Relaxed structures from a DFT study of Si on Sr's site in SrTiO3 (Pm-3m)

They can include metastable forms and reference structures, such as a clean host or a free molecule. Learned potentials proposed many of the starting structures, and made any amorphous part.

A periodic cell (O36SiSr11Ti12, charge +1, net moment 1 μB), relaxed in HSE06:
60
Lattice="3.9067 7.8133 3.9067 3.9067 3.9067 -7.8133 -3.9067 7.8133 -3.9067" pbc="T T T"
Ti 1.901 13.601 -9.814
O 0.053 9.707 -9.671
O 1.965 11.754 -9.649
Sr 3.845 11.736 -7.87
O 1.951 6.02 -7.771
O 2.004 9.732 -7.772
Sr -0.032 11.705 -7.816
O 1.996 13.731 -7.791
Sr 3.891 15.598 -7.815
Ti 2.031 5.805 -5.952
O -1.784 7.864 -5.896
Ti 1.869 9.722 -5.917
O 0.033 9.879 -5.86
O 2.039 11.759 -5.865
Ti 1.901 13.641 -5.915
O 0.034 13.659 -5.871
O 1.937 15.683 -5.86
O 2.013 3.958 -5.818
O 3.943 6.019 -5.785
O 1.897 7.856 -5.764
Ti -2.033 9.696 -5.782
O 3.957 9.73 -5.805
O 3.955 13.704 -5.816
O 5.991 11.741 -5.571
Si 7.129 11.098 -4.518
Sr 0.025 11.679 -3.983
O 1.966 2.008 -3.9
O -1.84 5.891 -3.859
O 1.943 5.865 -3.878
Sr 0 7.796 -3.929
Sr 3.824 7.774 -3.872
O -1.876 9.819 -3.873
O 1.961 9.85 -3.868
O 6.089 9.934 -3.892
Sr 3.84 11.728 -3.913
O 1.895 13.681 -3.851
Sr 3.899 15.635 -3.909
O 0.043 1.977 -1.967
O -1.878 3.914 -1.988
Ti 1.892 5.821 -2.033
Ti -2.031 5.928 -2.031
O 2.04 7.852 -1.969
Ti 1.896 9.737 -2.005
O 3.958 9.861 -1.979
O 3.91 13.619 -1.965
Ti 2.067 13.672 -1.967
O 1.937 3.95 -1.896
O 0.04 5.934 -1.891
O 0.025 9.719 -1.922
O -1.815 11.762 -1.945
O 1.859 11.775 -1.87
Ti 5.836 9.768 -1.832
O 0.016 13.981 -1.735
Sr -0.076 3.863 -0.094
Sr 3.905 7.818 -0.05
Sr 3.904 11.73 -0.015
O 2.02 5.953 0.05
O 1.971 9.693 0.057
Ti 1.815 5.703 1.804
Ti 1.92 9.881 1.917

A periodic cell (O36SiSr11Ti12), relaxed in HSE06:
60
Lattice="3.9067 7.8133 3.9067 3.9067 3.9067 -7.8133 -3.9067 7.8133 -3.9067" pbc="T T T"
Ti 1.885 13.602 -9.832
O 2.01 11.75 -9.662
O 0.049 9.712 -9.649
Sr 3.854 11.725 -7.857
O 1.923 6.001 -7.765
O 2.011 9.75 -7.769
Sr -0.039 11.699 -7.83
O 1.997 13.708 -7.79
Sr 3.878 15.622 -7.834
Ti 2.009 5.8 -5.95
O -1.817 7.861 -5.902
Ti 1.883 9.73 -5.919
O 0.037 9.849 -5.859
Ti 1.903 13.646 -5.922
O 0.037 13.686 -5.871
O 1.964 15.67 -5.875
O 3.934 5.986 -5.767
O 1.935 7.857 -5.776
Ti -2.041 9.7 -5.808
O 3.961 9.774 -5.8
O 2.006 11.757 -5.847
O 3.953 13.671 -5.823
O 1.939 3.957 -5.747
O 6.032 11.73 -5.646
Si 7.269 11.197 -4.435
Sr 0.008 11.69 -3.976
O 1.969 1.979 -3.906
O -1.821 5.845 -3.857
O 1.938 5.902 -3.866
Sr -0.019 7.793 -3.949
Sr 3.837 7.787 -3.89
O 1.96 9.825 -3.867
O -1.874 9.853 -3.879
O 6.059 9.952 -3.894
Sr 3.874 11.713 -3.93
O 1.902 13.687 -3.857
Sr 3.892 15.633 -3.915
O 0.046 2.05 -2
O -1.916 3.911 -1.956
Ti 1.894 5.826 -2.019
Ti -2.038 5.918 -2.038
Ti 1.89 9.742 -2.005
O 3.951 9.817 -1.983
Ti 2.029 13.671 -1.978
O 3.906 13.659 -1.959
O 1.982 3.951 -1.927
O 0.043 5.896 -1.881
O 2.007 7.851 -1.945
O 0.022 9.751 -1.922
Ti 5.832 9.769 -1.877
O -1.863 11.759 -1.908
O 1.895 11.764 -1.898
O 0.013 13.893 -1.75
Sr -0.068 3.872 -0.074
Sr 3.885 7.808 -0.034
O 1.964 9.719 0.049
Sr 3.894 11.725 -0.02
O 2.021 5.917 0.055
Ti 1.86 5.752 1.856
Ti 1.92 9.847 1.917

A periodic cell (O36SiSr11Ti12, charge +2), relaxed in DD-RSH-CAM:
60
Lattice="3.9067 7.8133 3.9067 3.9067 3.9067 -7.8133 -3.9067 7.8133 -3.9067" pbc="T T T"
O 1.964 11.714 -9.743
O 2.108 7.759 -9.573
Sr -0.044 7.897 -7.834
O 1.905 9.842 -7.785
Sr 0.022 11.705 -7.821
O 2.092 13.653 -7.754
O -1.918 9.672 -7.728
O 1.902 7.718 -6.037
O 3.932 9.643 -5.958
Ti 1.942 9.767 -5.956
Ti 5.65 13.849 -6.016
Ti -1.854 9.698 -5.886
Ti 5.739 9.675 -5.886
O 5.695 11.77 -5.926
O 0.011 13.576 -5.942
Ti 1.888 13.691 -5.936
O 1.855 15.627 -5.877
O 3.929 17.448 -5.874
Ti 2.103 5.79 -5.768
O -1.603 7.811 -5.77
O 0.039 9.868 -5.804
O 2.074 11.71 -5.793
O 3.965 5.988 -5.672
O 2.01 3.859 -5.602
O 3.905 13.813 -5.628
Sr 0.036 11.701 -3.97
Sr 0.059 3.909 -3.933
O 1.892 5.915 -3.917
Sr 0.078 7.812 -3.886
Sr 3.883 7.811 -3.854
O 2.03 9.697 -3.904
O 5.656 9.808 -3.852
O -1.964 9.869 -3.864
Sr 3.848 11.704 -3.915
O 6.342 12.997 -3.921
O -1.754 5.721 -3.847
O 1.766 13.748 -3.789
Ti -1.925 9.696 -2.051
O 3.954 13.515 -2.119
O 1.827 3.867 -1.97
Ti -2.006 5.939 -2.046
O 0.001 9.672 -2.02
Ti 1.934 9.819 -2.036
Ti 5.865 9.826 -2.013
O 1.762 11.767 -1.996
Ti 2.142 13.746 -1.975
Ti 1.897 5.843 -1.914
O 2.018 7.808 -1.881
O -1.744 11.804 -1.887
O 0.05 5.918 -1.825
O 3.854 9.872 -1.835
O -0.114 14.43 -1.402
Sr 3.942 7.812 -0.191
Sr -0.04 7.819 -0.082
Sr -0.046 11.855 -0.059
Sr 0.019 3.845 -0.01
O 1.798 9.915 0.032
O 2.127 5.821 0.055
O 3.898 9.282 1.94
Si 3.165 8.086 2.807

A periodic cell (O36SiSr11Ti12, charge +1, net moment 1 μB), relaxed in DD-RSH-CAM:
60
Lattice="3.9067 7.8133 3.9067 3.9067 3.9067 -7.8133 -3.9067 7.8133 -3.9067" pbc="T T T"
Ti 1.902 13.592 -9.815
O 0.051 9.721 -9.669
O 1.986 11.746 -9.66
Sr 3.844 11.743 -7.873
O 1.948 6.002 -7.77
Sr -0.004 7.824 -7.813
O 2.003 9.748 -7.771
Sr -0.028 11.709 -7.816
O 1.993 13.715 -7.79
Sr 3.899 15.585 -7.812
Ti 2.028 5.811 -5.943
O -1.806 7.866 -5.888
Ti 1.866 9.728 -5.912
O 0.027 9.862 -5.855
O 2.016 11.76 -5.854
O 0.036 13.677 -5.867
Ti 1.91 13.651 -5.907
O 1.953 15.685 -5.869
O 1.988 3.959 -5.802
O 3.94 5.994 -5.787
O 1.915 7.857 -5.778
Ti -2.029 9.708 -5.783
O 3.944 9.749 -5.806
O 3.957 13.688 -5.82
O 6.014 11.731 -5.589
Si 7.132 11.086 -4.537
Sr 0.028 11.676 -3.984
O 1.965 1.996 -3.9
Sr -0.001 3.919 -3.918
O -1.845 5.877 -3.86
O 1.951 5.88 -3.88
Sr 0 7.801 -3.927
Sr 3.824 7.769 -3.871
O -1.878 9.828 -3.875
O 1.958 9.839 -3.867
O 6.09 9.95 -3.902
Sr 3.835 11.735 -3.905
O 1.905 13.689 -3.85
O 0.041 2.001 -1.969
O -1.895 3.912 -1.972
Ti 1.898 5.826 -2.034
Ti -2.024 5.923 -2.024
O 2.024 7.854 -1.961
Ti 1.903 9.747 -1.995
O 3.959 9.844 -1.978
O 3.91 13.641 -1.957
Ti 2.067 13.685 -1.958
O 1.953 3.952 -1.911
O 0.04 5.917 -1.897
O 0.025 9.735 -1.921
O -1.842 11.749 -1.936
O 1.877 11.777 -1.886
Ti 5.847 9.777 -1.834
O 0.005 13.959 -1.736
Sr -0.076 3.859 -0.09
Sr 3.912 7.824 -0.059
O 2.011 5.936 0.039
O 1.974 9.705 0.057
Ti 1.798 5.689 1.792
Ti 1.928 9.877 1.927

A periodic cell (O36SiSr11Ti12), relaxed in DD-RSH-CAM:
60
Lattice="3.9067 7.8133 3.9067 3.9067 3.9067 -7.8133 -3.9067 7.8133 -3.9067" pbc="T T T"
Ti 1.89 13.604 -9.828
O 2.014 11.746 -9.67
O 0.047 9.715 -9.648
Sr 3.85 11.736 -7.863
O 1.918 5.998 -7.767
O -1.939 9.788 -7.815
O 2.004 9.755 -7.768
Sr -0.03 11.706 -7.825
O 1.992 13.701 -7.789
Sr 3.882 15.612 -7.832
Ti 2.007 5.808 -5.94
O -1.821 7.86 -5.903
Ti 1.889 9.738 -5.91
O 0.037 9.84 -5.857
O 0.036 13.689 -5.868
Ti 1.914 13.656 -5.91
O 1.965 15.669 -5.878
O 3.93 5.975 -5.77
O 1.937 7.856 -5.787
Ti -2.032 9.71 -5.807
O 3.958 9.773 -5.81
O 1.995 11.755 -5.846
O 3.951 13.667 -5.829
O 1.93 3.955 -5.744
O 6.03 11.719 -5.656
Si 7.253 11.18 -4.454
Sr 0.017 11.685 -3.975
O -1.823 5.838 -3.859
O 1.943 5.902 -3.866
Sr -0.013 7.8 -3.941
Sr 3.837 7.781 -3.884
O 1.96 9.817 -3.868
O -1.875 9.853 -3.882
O 6.053 9.95 -3.904
Sr 3.867 11.72 -3.921
O 1.909 13.689 -3.857
Sr 3.896 15.637 -3.91
O 0.043 2.057 -2.003
O -1.924 3.908 -1.953
Ti 1.904 5.833 -2.014
Ti -2.028 5.917 -2.029
Ti 1.903 9.752 -1.994
O 3.951 9.81 -1.979
Ti 2.031 13.687 -1.961
O 3.903 13.664 -1.956
O 1.983 3.951 -1.935
O 0.042 5.889 -1.89
O 1.997 7.849 -1.945
O 0.023 9.756 -1.925
Ti 5.849 9.783 -1.875
O -1.879 11.758 -1.914
O 1.902 11.764 -1.907
O 0.001 13.883 -1.756
Sr -0.069 3.868 -0.073
Sr 3.892 7.815 -0.04
O 1.961 9.726 0.049
Sr 3.9 11.729 -0.015
O 2.009 5.906 0.051
Ti 1.851 5.745 1.849
Ti 1.933 9.847 1.931
